Relaxed structures: InGa3Se3S

One point defect at a time was put into InGa3Se3S: Se-on-S antisite; Ga vacancy (next to 1 Ga and 3 Se); Ga interstitial. The perfect cell has 32 atoms. Its lattice was held, and the atoms relaxed.

A neutral Se-on-S antisite in InGa3Se3S (P3m1), 32-atom cell, relaxed in PBE+D3(BJ) (VASP):
{"group": "P3m1", "cell": {"a": 7.575, "c": 15.915}, "sites": [["Ga", "1a", 0, 0, 0.5886], ["Ga", "1c", "2/3", "1/3", 0.0723], ["Ga", "1c", "2/3", "1/3", 0.9184], ["Ga", "3d", 0.0007, 0.5004, 0.5883], ["Ga", "3d", 0.1675, 0.3349, 0.0725], ["Ga", "3d", 0.1696, 0.3393, 0.919], ["In", "1a", 0, 0, 0.4245], ["In", "3d", 0.0005, 0.5003, 0.4242], ["S", "3d", 0.0004, 0.5002, 0.8555], ["Se", "1a", 0, 0, 0.1445], ["Se", "1a", 0, 0, 0.8472], ["Se", "1b", "1/3", "2/3", 0.3343], ["Se", "1b", "1/3", "2/3", 0.6627], ["Se", "3d", 0.3331, 0.1666, 0.3349], ["Se", "3d", 0.334, 0.167, 0.662], ["Se", "3d", 0.5004, 0.0007, 0.146]]}

A neutral Ga vacancy (next to 1 Ga and 3 Se) in InGa3Se3S (P3m1), 32-atom cell, spin-polarized, relaxed in PBE+D3(BJ) (VASP):
31
Lattice="7.5746 0 0 -3.7873 6.5598 0 0 0 15.9147" pbc="T T T"
Ga -1.919 5.712 1.138
Ga 1.893 5.712 1.138
Se -0.013 0.914 1.28
Ga 3.774 2.525 1.362
Se 3.774 0.235 2.317
Se -1.896 3.639 2.325
Se 1.87 3.639 2.325
Se 1.865 1.063 5.337
Se 5.683 1.063 5.337
Se -0.013 4.347 5.335
Se 3.774 4.33 5.309
In 1.883 3.256 6.756
In 5.666 3.256 6.756
In -0.013 6.537 6.75
In 3.774 6.502 6.768
Ga 1.877 3.224 9.383
Ga 5.672 3.224 9.383
Ga -0.013 6.515 9.378
Ga 3.774 6.495 9.396
Se 1.879 1.041 10.563
Se 5.67 1.041 10.563
Se -0.013 4.329 10.561
Se 3.774 4.304 10.568
S 3.774 6.261 13.566
S -0.013 6.486 13.621
S 1.771 3.012 13.859
S 5.778 3.012 13.859
Ga -1.836 5.303 14.642
Ga 1.81 5.303 14.642
Ga -0.013 1.732 14.798
Ga 3.774 2.042 14.837

A neutral Ga interstitial in InGa3Se3S (P3m1), 32-atom cell, relaxed in PBE+D3(BJ) (VASP):
{"group": "P3m1", "cell": {"a": 7.575, "c": 15.915}, "sites": [["Ga", "1a", 0, 0, 0.0551], ["Ga", "1a", 0, 0, 0.2506], ["Ga", "1a", 0, 0, 0.903], ["Ga", "1b", "1/3", "2/3", 0.6089], ["Ga", "3d", 0.0028, 0.5014, 0.9084], ["Ga", "3d", 0.01, 0.505, 0.0614], ["Ga", "3d", 0.3347, 0.1674, 0.5961], ["In", "1b", "1/3", "2/3", 0.4473], ["In", "3d", 0.3404, 0.1702, 0.432], ["S", "1b", "1/3", "2/3", 0.8447], ["S", "3d", 0.3378, 0.1689, 0.8473], ["Se", "1b", "1/3", "2/3", 0.1419], ["Se", "1c", "2/3", "1/3", 0.3367], ["Se", "1c", "2/3", "1/3", 0.669], ["Se", "3d", 0.1626, 0.3253, 0.6721], ["Se", "3d", 0.1733, 0.3466, 0.3451], ["Se", "3d", 0.3344, 0.1672, 0.1319]]}
